Magnetic moments of Eu2Au2Al (P4/mbm)

The starting structure is that of Nd2Au2In (P4/mbm), with Nd replaced by Eu, and In replaced by Al.

VASP relaxed the atoms and the lattice in PBE+U, with PBE PAW potentials (Al, Eu, Au), a 520 eV cutoff, Gaussian smearing of 0.1 eV, U = 6 eV on Eu f and 4×4×6 k-points along the computed cell's own vectors. The spins are collinear and spin–orbit coupling is left out, so no moment has an orbital part. An atom's moment is the part within a sphere round it, so the atoms' moments needn't add up to the cell's. In a test, a search of spin orders like the one below ended with antiparallel spins for three in four known antiferromagnets, and with parallel ones for seven in eight ferromagnets.

Computing times, on virtual CPUs of a shared Intel Xeon server
Method | k-points | Work | Runs | Total CPU time
PBE+U (VASP) | 4×4×6 | 1 cell of 10 atoms, relaxed | 7 | 45 h
A total includes any relaxation, mostly from another method's geometry, and further runs for band edges, spin states, other properties or references, whose cells and meshes can differ.

A machine-learned potential finds that the relaxed structure, once disturbed, distorts and gains about 14 meV per atom or more. The PBE+U formation energy is against the pure elements, each relaxed by the same method, and has no fitted corrections. In a test on known compounds, such values lay typically 0.05 eV per atom from measured enthalpies, and over 0.18 in one case of ten. It doesn't show whether the crystal is stable against other compounds.

Net spin moment of the 10-atom cell: PBE+U gives 29.15 μB
Formation energy: PBE+U gives −0.572 eV/atom
Volume: PBE+U gives 26.19 Å³ per atom

In PBE+U the state given has parallel spins, and no gap or one of under 0.1 eV. Its spins started with sizes of 7 μB on Eu. The crystal was first relaxed from a start with parallel spins, and two other patterns of signs were then tried at that geometry. The first state is the one given. The nearest other had antiparallel spins that cancel, and lay 8 meV per atom of Eu above it. So small a difference leaves the true order open. The relaxation kept the symmetry of the atoms and their starting spins. Any distortions of under 0.02 Å were then averaged out.

The crystal is tetragonal (P4/mbm). Its 10-atom cell in extended XYZ format, in Å:
10
Lattice="7.7213 0 0 0 7.7213 0 0 0 4.3936" pbc="T T T"
Al 0 0 0
Al 3.861 3.861 0
Eu 5.194 1.333 2.197
Eu 2.527 6.388 2.197
Eu 1.333 2.527 2.197
Eu 6.388 5.194 2.197
Au 1.048 4.909 0
Au 6.673 2.813 0
Au 4.909 6.673 0
Au 2.813 1.048 0

Spin moments in μB, in the same order of atoms:
PBE+U: 0.01 0.01 6.76 6.76 6.76 6.76 0.01 0.01 0.01 0.01